Relaxed structures: Tl2Al2SSe3

A uniaxial stress strained Tl2Al2SSe3 along [1-100]. Positive strain is tensile. The atoms and the rest of the lattice relaxed, so that the only stress is the imposed one.

Tl2Al2SSe3 (P3m1), -0.8% uniaxial strain along [1-100], relaxed in PBE+D3(BJ) (GPAW):
{"group": "Cm", "cell": {"a": 6.646, "b": 3.876, "c": 16.185, "beta": 90.01}, "sites": [["Al", "2a", 0.1672, 0.5, 0.6666], ["Al", "2a", 0.4995, 0.5, 0.1597], ["S", "2a", 0.0015, 0, 0.9128], ["Se", "2a", 0.0015, 0, 0.5999], ["Se", "2a", 0.1651, 0.5, 0.0932], ["Se", "2a", 0.1652, 0.5, 0.4156], ["Tl", "2a", 0.0001, 0, 0.3224], ["Tl", "2a", 0.1667, 0.5, 0.8298]]}

Tl2Al2SSe3 (P3m1), -1.6% uniaxial strain along [1-100], relaxed in PBE+D3(BJ) (GPAW):
{"group": "Cm", "cell": {"a": 6.592, "b": 3.885, "c": 16.214, "beta": 90.02}, "sites": [["Al", "2a", 0.1684, 0.5, 0.3332], ["Al", "2a", 0.4979, 0.5, 0.8402], ["S", "2a", 0.0041, 0, 0.0872], ["Se", "2a", 0.0039, 0, 0.4001], ["Se", "2a", 0.1625, 0.5, 0.9068], ["Se", "2a", 0.1626, 0.5, 0.5843], ["Tl", "2a", 0.168, 0.5, 0.1703], ["Tl", "2a", 0.4993, 0.5, 0.6778]]}

Tl2Al2SSe3 (P3m1), -2.4% uniaxial strain along [1-100], relaxed in PBE+D3(BJ) (GPAW):
{"group": "Cm", "cell": {"a": 6.539, "b": 3.895, "c": 16.238, "beta": 90.03}, "sites": [["Al", "2a", 0.1696, 0.5, 0.3331], ["Al", "2a", 0.4965, 0.5, 0.84], ["S", "2a", 0.0066, 0, 0.0871], ["Se", "2a", 0.0064, 0, 0.4002], ["Se", "2a", 0.16, 0.5, 0.9069], ["Se", "2a", 0.1601, 0.5, 0.5843], ["Tl", "2a", 0.1689, 0.5, 0.1705], ["Tl", "2a", 0.4987, 0.5, 0.6779]]}

Tl2Al2SSe3 (P3m1), -2.4% uniaxial strain along [1-100], other dimensions held, relaxed in PBE+D3(BJ) (GPAW):
{"group": "Cm", "cell": {"a": 6.539, "b": 3.868, "c": 16.152, "beta": 90.0}, "sites": [["Al", "2a", 0.1688, 0.5, 0.6666], ["Al", "2a", 0.4976, 0.5, 0.1597], ["S", "2a", 0.0049, 0, 0.9139], ["Se", "2a", 0.0048, 0, 0.5989], ["Se", "2a", 0.1616, 0.5, 0.0922], ["Se", "2a", 0.1618, 0.5, 0.4168], ["Tl", "2a", 0.168, 0.5, 0.8297], ["Tl", "2a", 0.4992, 0.5, 0.3223]]}
